Crystal record: ZnPb2S2Te (I4/mmm)

ZnPb2S2Te was derived from MgPb2S2Te (I4/mmm; itself made from PbS by substitution) by replacing Mg by Zn.

How was it computed?
The geometry is from PBEsol (VASP, 450 eV cutoff) under symmetry constraints. Values from the machine-learned potential PET-OMAD-S follow a separate relaxation.

Computing times, on virtual CPUs of a shared Intel Xeon server
Method | k-points | One run
PBEsol (VASP) | 9×9×9 | 2.3 min on 1 CPU
PET-OMAD-S | n/a | under 1 s on 1 CPU
One run is the wall time to compute the 6-atom cell from scratch, at fixed geometry with those k-points, plus any analysis of its bands, orbitals and charges, which differs between methods.

A machine-learned potential finds that this structure, once disturbed, distorts and gains at least 45 meV per atom. The formation energy's elemental references include the S8 molecule. The density of states is a broadened average over interpolated bands, and can be 20% or more from the value at the Fermi level itself.

Where are the atoms?
The crystal is tetragonal (I4/mmm). Its primitive cell in fractional coordinates:
a, b, c = 4.103, 4.103, 9.209 Å; α, β, γ = 102.87°, 77.13°, 90°
Zn 0 0 0
S 0.8567 0.1433 0.2866
S 0.1433 0.8567 0.7134
Te 0.5 0.5 0
Pb 0.3285 0.6715 0.343
Pb 0.6715 0.3285 0.657

What does the calculation predict?
Method | Formation energy (eV/atom) | Volume per atom (Å³) | Density of states at E_F (states/eV per atom)
PBEsol | −0.384 | 24.52 | 0.16
PET-OMAD-S | −0.393 | 24.44 | n/a

It has no band gap in PBEsol, and the states at the Fermi level are mainly Te p and S p.

What is known of its stability?
At 0 K, PET-OMAD-S finds almost no stiffness against one strain.